Relaxed structures: AgAlSe2

In AgAlSe2, a fraction x of the Se atoms was replaced by S. Every composition used one cell of 8 atoms with 4 of these sites, and the atoms and the lattice relaxed.

AgAlSe2 (I-42d), relaxed in rMS-RPBEl (VASP):
{"group": "I-42d", "cell": {"a": 6.017, "c": 11.102}, "sites": [["Ag", "4a", 0, 0, 0], ["Al", "4b", 0, 0, 0.5], ["Se", "8d", 0.2146, 0.75, 0.625]]}

AgAlSe2 (I-42d), relaxed in MS2 (VASP):
{"group": "I-42d", "cell": {"a": 5.956, "c": 10.96}, "sites": [["Ag", "4a", 0, 0, 0], ["Al", "4b", 0, 0, 0.5], ["Se", "8d", 0.215, 0.75, 0.625]]}

AgAlSe2 (I-42d), relaxed in r2SCANh+SOC (our DFT code):
{"group": "I-42d", "cell": {"a": 6.0, "c": 10.908}, "sites": [["Ag", "4a", 0, 0, 0], ["Al", "4b", 0, 0, 0.5], ["Se", "8d", 0.2117, 0.75, 0.625]]}

AgAlSe2 (I-42d), relaxed in vdW-DF-cx (SIESTA):
{"group": "I-42d", "cell": {"a": 6.028, "c": 10.965}, "sites": [["Ag", "4a", 0, 0, 0], ["Al", "4b", 0, 0, 0.5], ["Se", "8d", 0.2165, 0.75, 0.625]]}

Ag2Al2Se3S (C2), relaxed in PBEsol (our DFT code):
{"group": "C2", "cell": {"a": 12.27, "b": 5.877, "c": 5.796, "beta": 117.78}, "sites": [["Ag", "4c", 0.1158, 0.8802, 0.8371], ["Al", "4c", 0.1235, 0.3708, 0.3768], ["S", "2b", 0, 0.1716, 0.5], ["Se", "2a", 0, 0.5977, 0], ["Se", "4c", 0.2451, 0.1144, 0.2707]]}

Ag2Al2Se3S (C2), relaxed in rMS-RPBEl (VASP):
{"group": "C2", "cell": {"a": 12.379, "b": 5.987, "c": 5.914, "beta": 117.99}, "sites": [["Ag", "4c", 0.1183, 0.8809, 0.8481], ["Al", "4c", 0.1226, 0.3699, 0.3778], ["S", "2b", 0, 0.1738, 0.5], ["Se", "2a", 0, 0.5892, 0], ["Se", "4c", 0.2471, 0.1178, 0.2798]]}

Ag2Al2Se3S (C2), relaxed in MS2 (VASP) (doubtful: this method may have relaxed the cell to another structure than the given one):
{"group": "C2", "cell": {"a": 12.113, "b": 5.986, "c": 5.799, "beta": 118.05}, "sites": [["Ag", "4c", 0.1082, 0.8835, 0.9177], ["Al", "4c", 0.1255, 0.3731, 0.3742], ["S", "2a", 0, 0.5577, 0], ["Se", "2b", 0, 0.147, 0.5], ["Se", "4c", 0.2368, 0.6411, 0.7097]]}

AgAlSeS (I212121), relaxed in LDA (VASP):
{"group": "I2_12_12_1", "cell": {"a": 5.619, "b": 5.767, "c": 10.705}, "sites": [["Ag", "4c", 0, 0.25, 0.6077], ["Al", "4c", 0, 0.25, 0.1214], ["S", "4b", 0.25, 0.4589, 0], ["Se", "4a", 0.2299, 0, 0.25]]}

AgAlSeS (I212121), relaxed in rMS-RPBEl (VASP):
{"group": "I2_12_12_1", "cell": {"a": 5.81, "b": 5.963, "c": 10.774}, "sites": [["Ag", "4c", 0, 0.25, 0.6114], ["Al", "4c", 0, 0.25, 0.1202], ["S", "4b", 0.25, 0.4504, 0], ["Se", "4a", 0.2196, 0, 0.25]]}

AgAlSeS (I212121), relaxed in MS2 (VASP):
{"group": "I2_12_12_1", "cell": {"a": 5.731, "b": 5.927, "c": 10.636}, "sites": [["Ag", "4c", 0, 0.25, 0.6085], ["Al", "4c", 0, 0.25, 0.1211], ["S", "4b", 0.25, 0.4494, 0], ["Se", "4a", 0.2216, 0, 0.25]]}

AgAlSeS (I212121), relaxed in r2SCANh+SOC (our DFT code):
{"group": "I2_12_12_1", "cell": {"a": 5.769, "b": 5.956, "c": 10.608}, "sites": [["Ag", "4c", 0, 0.25, 0.6082], ["Al", "4c", 0, 0.25, 0.121], ["S", "4b", 0.25, 0.4481, 0], ["Se", "4a", 0.2184, 0, 0.25]]}

AgAlSeS (I212121), relaxed in vdW-DF-cx (SIESTA):
{"group": "I2_12_12_1", "cell": {"a": 5.716, "b": 5.987, "c": 10.716}, "sites": [["Ag", "4c", 0, 0.25, 0.6], ["Al", "4c", 0, 0.25, 0.1234], ["S", "4b", 0.25, 0.451, 0], ["Se", "4a", 0.2293, 0, 0.25]]}

Ag2Al2SeS3 (C2), relaxed in LDA (VASP):
{"group": "C2", "cell": {"a": 11.92, "b": 5.593, "c": 5.666, "beta": 117.73}, "sites": [["Ag", "4c", 0.1336, 0.1148, 0.3681], ["Al", "4c", 0.1269, 0.6322, 0.8819], ["S", "2a", 0, 0.8435, 0], ["S", "4c", 0.2487, 0.8819, 0.7864], ["Se", "2b", 0, 0.3988, 0.5]]}

Ag2Al2SeS3 (C2), relaxed in rMS-RPBEl (VASP):
{"group": "C2", "cell": {"a": 12.06, "b": 5.78, "c": 5.862, "beta": 118.28}, "sites": [["Ag", "4c", 0.132, 0.1159, 0.3711], ["Al", "4c", 0.1274, 0.6319, 0.8832], ["S", "2a", 0, 0.8345, 0], ["S", "4c", 0.2494, 0.8802, 0.7966], ["Se", "2b", 0, 0.4096, 0.5]]}

Ag2Al2SeS3 (C2), relaxed in MS2 (VASP):
{"group": "C2", "cell": {"a": 11.915, "b": 5.718, "c": 5.82, "beta": 118.39}, "sites": [["Ag", "4c", 0.1335, 0.1154, 0.3731], ["Al", "4c", 0.1269, 0.632, 0.8827], ["S", "2a", 0, 0.8355, 0], ["S", "4c", 0.2495, 0.8804, 0.7972], ["Se", "2b", 0, 0.4088, 0.5]]}

AgAlS2 (I-42d), relaxed in LDA (VASP):
{"group": "I-42d", "cell": {"a": 5.562, "c": 10.419}, "sites": [["Ag", "4a", 0, 0, 0], ["Al", "4b", 0, 0, 0.5], ["S", "8d", 0.2152, 0.75, 0.625]]}

AgAlS2 (I-42d), relaxed in rMS-RPBEl (VASP):
{"group": "I-42d", "cell": {"a": 5.754, "c": 10.484}, "sites": [["Ag", "4a", 0, 0, 0], ["Al", "4b", 0, 0, 0.5], ["S", "8d", 0.2052, 0.75, 0.625]]}

AgAlS2 (I-42d), relaxed in MS2 (VASP):
{"group": "I-42d", "cell": {"a": 5.705, "c": 10.346}, "sites": [["Ag", "4a", 0, 0, 0], ["Al", "4b", 0, 0, 0.5], ["S", "8d", 0.2051, 0.75, 0.625]]}

AgAlS2 (I-42d), relaxed in r2SCANh+SOC (our DFT code):
{"group": "I-42d", "cell": {"a": 5.732, "c": 10.323}, "sites": [["Ag", "4a", 0, 0, 0], ["Al", "4b", 0, 0, 0.5], ["S", "8d", 0.204, 0.75, 0.625]]}
